Computed properties of BaSrAu2Sn2 (Imm2)

BaSrAu2Sn2 was built from BaAuSn (P63/mmc) by replacing 50% of the Ba by Sr in an ordered pattern.

Method
We optimised the atoms and lattice with plane-wave PBEsol in VASP, keeping the symmetry. For comparison we relaxed it with the machine-learned potential PET-MAD-S 1.6.

Computing times, on virtual CPUs of a shared Intel Xeon server
Method | k-points | One run
PBEsol (VASP) | 7×7×7 | 2.7 min on 16 CPUs
r2SCAN (VASP) | 7×7×7 | 5.4 min on 16 CPUs
PET-MAD-S 1.6 | n/a | under 1 s on 1 CPU
One run is the wall time to compute the 12-atom cell from scratch, at fixed geometry with those k-points, plus any analysis of its bands, orbitals and charges, which differs between methods.

The density of states is a broadened average over interpolated bands, and can be 20% or more from the value at the Fermi level itself.

Structure
The crystal is orthorhombic (Imm2). Its primitive cell in extended XYZ format, in Å:
12
Lattice="-4.7135 0 0 0 8.1979 0 2.3567 -4.099 -8.9725" pbc="T T T"
Sn -2.357 6.831 -2.187
Sn 0 2.732 -2.3
Sn 0 -2.761 -6.729
Sn -2.357 1.404 -6.729
Sr -2.357 -4.092 -8.97
Sr -2.357 4.106 -4.488
Ba -2.357 4.091 -0.002
Ba 0 -0.008 -4.484
Au -2.357 -1.388 -6.729
Au 0 2.756 -6.729
Au 0 5.462 -2.261
Au -2.357 1.363 -2.225

Stability
At 0 K, PET-MAD-S 1.6 finds no imaginary vibration in a supercell of 48 atoms.

Properties
Method | Formation energy (eV/atom) | Volume per atom (Å³) | Bulk modulus (GPa) | Density of states within 0.4 eV of E_F (states/eV per atom)
PBEsol | −0.685 | 28.89 | n/a | 0.75
PET-MAD-S 1.6 | −0.782 | 30.26 | 45 | n/a

It has no band gap in PBEsol.